Hexagonal ZrAuAl from first principles

This crystal was modelled from ZrAuGa (P63mc) by replacing Ga by Al.

We optimised the atoms and lattice with plane-wave r2SCAN in our DFT code, keeping the symmetry. For comparison we relaxed it with PBEsol (our DFT code).

Computing times, on virtual CPUs of a shared Intel Xeon server
Method | k-points | One run
r2SCAN (our DFT code) | 9×9×6 | 61 s on 1 CPU
PBEsol (our DFT code) | 9×9×6 | 40 s on 1 CPU
r2SCAN-L (VASP) | 9×9×6 | not given
r2SCAN+SOC (our DFT code) | 9×9×6 | 2.9 min on 1 CPU
HSEsol (our DFT code) | 7×7×5 | 2.4 min on 2 CPUs
HSE06 (our DFT code) | 7×7×5 | 77 s on 4 CPUs
One run is the wall time to compute the 6-atom cell from scratch, at fixed geometry with those k-points, plus any analysis of its bands, orbitals and charges, which differs between methods.

The plasma energy is the unscreened one, from the bands' slopes on the Fermi surface, which was sampled on a fine grid of its own, and not on the k-mesh. It is not the plasmon's energy, which is shifted by transitions between bands. Among metals that have been measured, Drude fits to optical data mostly come within 10% of such values for simple and noble metals. They are up to about 40% lower for transition metals and their compounds, and lower still for strongly correlated ones. The mean over directions is a root mean square. Spin-orbit coupling can matter with Au: in tests on metals with 5d elements, it lowered the plasma energy by 5% typically and 17% at most. The resistivity is only the part that phonons cause in a perfect, ordered crystal, by the Boltzmann equation with harmonic phonons and no thermal expansion. In tests, half of 74 compounds measured 1.1 to 2 times r2SCAN's value, or 1.2 to 2.1 times PBEsol's, in part from their defects. A quarter measured more, carbides often several times as much, and a few about a third less than was computed. Spin-orbit coupling is left out, and can matter with Au: in tests with Ta, W, Re, Ir and Pt, leaving it out put the resistivity 4 to 36% low. The mean over directions is the inverse of the mean conductivity, and is near a polycrystal's value.

The crystal is hexagonal (P63mc). Its primitive cell in POSCAR format:
ZrAuAl
1.0
4.4049 0 0
-2.2025 3.8148 0
0 0 6.7005
Al Zr Au
2 2 2
Direct
0.3333 0.6667 0.7748
0.6667 0.3333 0.2748
0 0 0.0044
0 0 0.5044
0.3333 0.6667 0.1915
0.6667 0.3333 0.6915

Method | Formation energy (eV/atom) | Volume per atom (Å³) | Resistivity from phonons at 300 K (mean over directions), in μΩ cm | Drude plasma energy (mean over directions), in eV
r2SCAN | −0.709 | 18.77 | n/a | 1.95
PBEsol | −0.677 | 18.32 | 41.8 | 2.29

It has no band gap in r2SCAN, and the states at the Fermi level are mainly Zr d. It has none in HSEsol or HSE06 either.

At 0 K, r2SCAN finds no imaginary vibration in a supercell of 192 atoms.